Relaxed structures: GaS

Biaxial strain was applied to GaS in the (0001) plane. Positive strain is tensile. The atoms and the rest of the lattice relaxed, so that the only stress is the imposed one.

GaS (P63/mmc), +1.5% biaxial strain in the (0001) plane, relaxed in PBE+D3(BJ) (VASP):
{"group": "P6_3/mmc", "cell": {"a": 3.641, "c": 15.297}, "sites": [["Ga", "4f", "1/3", "2/3", 0.17], ["S", "4f", "1/3", "2/3", 0.6004]]}

GaS (P63/mmc), +3% biaxial strain in the (0001) plane, relaxed in PBE+D3(BJ) (VASP):
{"group": "P6_3/mmc", "cell": {"a": 3.694, "c": 15.169}, "sites": [["Ga", "4f", "1/3", "2/3", 0.1692], ["S", "4f", "1/3", "2/3", 0.6008]]}

GaS (P63/mmc), +4.5% biaxial strain in the (0001) plane, relaxed in PBE+D3(BJ) (VASP):
{"group": "P6_3/mmc", "cell": {"a": 3.748, "c": 15.029}, "sites": [["Ga", "4f", "1/3", "2/3", 0.1684], ["S", "4f", "1/3", "2/3", 0.6011]]}

GaS (P63/mmc), +4.5% biaxial strain in the (0001) plane, other dimensions held, relaxed in PBE+D3(BJ) (VASP):
{"group": "P6_3/mmc", "cell": {"a": 3.748, "c": 15.417}, "sites": [["Ga", "4f", "1/3", "2/3", 0.1702], ["S", "4f", "1/3", "2/3", 0.6042]]}
